Relaxed structures: VCo2Pt

One point defect at a time was put into VCo2Pt: V vacancy; Co vacancy. The perfect cell has 32 atoms. Its lattice was held, and the atoms relaxed.

VCo2Pt (P4/mmm), spin-polarized, relaxed in r2SCAN+rVV10 (doubtful):
{"group": "P4/mmm", "cell": {"a": 3.672, "c": 3.638}, "sites": [["Co", "2e", 0, 0.5, 0.5], ["Pt", "1c", 0.5, 0.5, 0], ["V", "1a", 0, 0, 0]]}

A neutral V vacancy in VCo2Pt (P4/mmm), 32-atom cell, spin-polarized, relaxed in r2SCAN (doubtful):
{"group": "I4/mmm", "cell": {"a": 7.368, "c": 14.632}, "sites": [["Co", "16n", 0, 0.249, 0.3747], ["Co", "16n", 0, 0.2541, 0.1248], ["Pt", "8f", 0.25, 0.25, 0.25], ["Pt", "8h", 0.2471, 0.2471, 0], ["V", "2b", 0, 0, 0.5], ["V", "4c", 0, 0.5, 0], ["V", "4d", 0, 0.5, 0.25], ["V", "4e", 0, 0, 0.2486]]}

A neutral V vacancy in VCo2Pt (P4/mmm), 32-atom cell, spin-polarized, relaxed in PBEsol (doubtful):
{"group": "I4/mmm", "cell": {"a": 7.306, "c": 14.199}, "sites": [["Co", "16n", 0, 0.2482, 0.375], ["Co", "16n", 0, 0.2528, 0.1256], ["Pt", "8f", 0.25, 0.25, 0.25], ["Pt", "8h", 0.2467, 0.2467, 0], ["V", "2b", 0, 0, 0.5], ["V", "4c", 0, 0.5, 0], ["V", "4d", 0, 0.5, 0.25], ["V", "4e", 0, 0, 0.2489]]}

A neutral V vacancy in VCo2Pt (P4/mmm), 32-atom cell, spin-polarized, relaxed in r2SCAN+rVV10 (doubtful):
{"group": "I4/mmm", "cell": {"a": 7.344, "c": 14.554}, "sites": [["Co", "16n", 0, 0.249, 0.3748], ["Co", "16n", 0, 0.2533, 0.1249], ["Pt", "8f", 0.25, 0.25, 0.25], ["Pt", "8h", 0.2468, 0.2468, 0], ["V", "2b", 0, 0, 0.5], ["V", "4c", 0, 0.5, 0], ["V", "4d", 0, 0.5, 0.25], ["V", "4e", 0, 0, 0.2489]]}

A neutral Co vacancy in VCo2Pt (P4/mmm), 32-atom cell, spin-polarized, relaxed in r2SCAN (doubtful):
{"group": "Immm", "cell": {"a": 7.368, "b": 7.368, "c": 14.632}, "sites": [["Co", "2a", 0, 0, 0], ["Co", "2b", 0, 0.5, 0.5], ["Co", "2d", 0, 0.5, 0], ["Co", "4i", 0, 0, 0.2522], ["Co", "4j", 0, 0.5, 0.2502], ["Co", "8k", 0.25, 0.25, 0.25], ["Co", "8n", 0.2416, 0.2464, 0], ["Pt", "8m", 0.2493, 0.5, 0.3744], ["Pt", "8m", 0.2495, 0, 0.3772], ["V", "8l", 0, 0.2455, 0.3791], ["V", "8l", 0, 0.2487, 0.1257]]}

A neutral Co vacancy in VCo2Pt (P4/mmm), 32-atom cell, spin-polarized, relaxed in PBEsol:
{"group": "Immm", "cell": {"a": 7.306, "b": 7.306, "c": 14.199}, "sites": [["Co", "2a", 0, 0, 0], ["Co", "2b", 0, 0.5, 0.5], ["Co", "2c", 0, 0, 0.5], ["Co", "4i", 0, 0, 0.2495], ["Co", "4j", 0, 0.5, 0.2482], ["Co", "8k", 0.25, 0.25, 0.25], ["Co", "8n", 0.2452, 0.2528, 0.5], ["Pt", "8m", 0.2471, 0.5, 0.1229], ["Pt", "8m", 0.2497, 0, 0.1257], ["V", "8l", 0, 0.2512, 0.3747], ["V", "8l", 0, 0.2534, 0.1227]]}

A neutral Co vacancy in VCo2Pt (P4/mmm), 32-atom cell, spin-polarized, relaxed in r2SCAN+rVV10 (doubtful):
{"group": "Immm", "cell": {"a": 7.344, "b": 7.344, "c": 14.554}, "sites": [["Co", "2a", 0, 0, 0], ["Co", "2b", 0, 0.5, 0.5], ["Co", "2c", 0, 0, 0.5], ["Co", "4i", 0, 0, 0.2499], ["Co", "4j", 0, 0.5, 0.248], ["Co", "8k", 0.25, 0.25, 0.25], ["Co", "8n", 0.2425, 0.2534, 0.5], ["Pt", "8m", 0.2491, 0.5, 0.1228], ["Pt", "8m", 0.2493, 0, 0.1256], ["V", "8l", 0, 0.2513, 0.3743], ["V", "8l", 0, 0.2545, 0.121]]}
